Computed properties of Tl3InP2Sb2 (C2)

This crystal was modelled from In2PBi (I-42d) by replacing 75% of the In by Tl in an ordered pattern, then replacing Bi by Sb.

How was it computed?
Our DFT code relaxed the cell in r2SCAN, with our DFT code's soft PAW datasets, plane waves to 500 eV, Gaussian smearing of 0.1 eV. A copy was also relaxed with PBEsol (our DFT code) and r2SCAN+rVV10+SOC (our DFT code).

Computing times, on virtual CPUs of a shared AMD EPYC server
Method | k-points | One run
r2SCAN (our DFT code) | 8×8×8 | 3.7 min on 2 CPUs
PBEsol (our DFT code) | 8×8×8 | 3.2 min on 1 CPU
r2SCAN-L (VASP) | 8×8×8 | not given
r2SCAN+rVV10+SOC (our DFT code) | 8×8×8 | 2.1 min on 6 CPUs
HSE06 (our DFT code) | 8×8×8 | 89 s on 16 CPUs
One run is the wall time to compute the 8-atom cell from scratch, at fixed geometry with those k-points, plus any analysis of its bands, orbitals and charges, which differs between methods.

The formation energy's elemental references include orthorhombic P.

Where are the atoms?
Monoclinic, C2 (No. 5), with a = 14.076 Å, b = 6.349 Å, c = 6.341 Å, β = 116.6°
P 4c (0.1234, 0.379, 0.377)
Tl 4c (0.2503, 0.127, 0.719), 2a (0, 0.157, 0)
In 2b (0, 0.590, 1/2)
Sb 4c (0.3768, 0.371, 0.131)

Tl has 2 P at 2.64 and 2 Sb at 2.87 to 2.88 Å; In has 2 P at 2.58 and 2 Sb at 2.84 Å.

What is known of its stability?
At 0 K, r2SCAN finds no imaginary vibration at the zone centre. In r2SCAN it is unstable against its elements.

What does the calculation predict?
Formation energy (eV/atom): r2SCAN gives 0.032, PBEsol gives 0.126, r2SCAN+rVV10+SOC gives 0.054
Volume per atom (Å³): r2SCAN gives 31.67, PBEsol gives 31.07, r2SCAN+rVV10+SOC gives 30.83
Bulk modulus (GPa): PBEsol gives 46
Shear modulus (GPa): PBEsol gives 21
Debye temperature from elasticity (K): PBEsol gives 184
Highest TO phonon at Γ (cm⁻¹): r2SCAN gives 296, PBEsol gives 296

It has no band gap in r2SCAN. It has none in HSE06 either.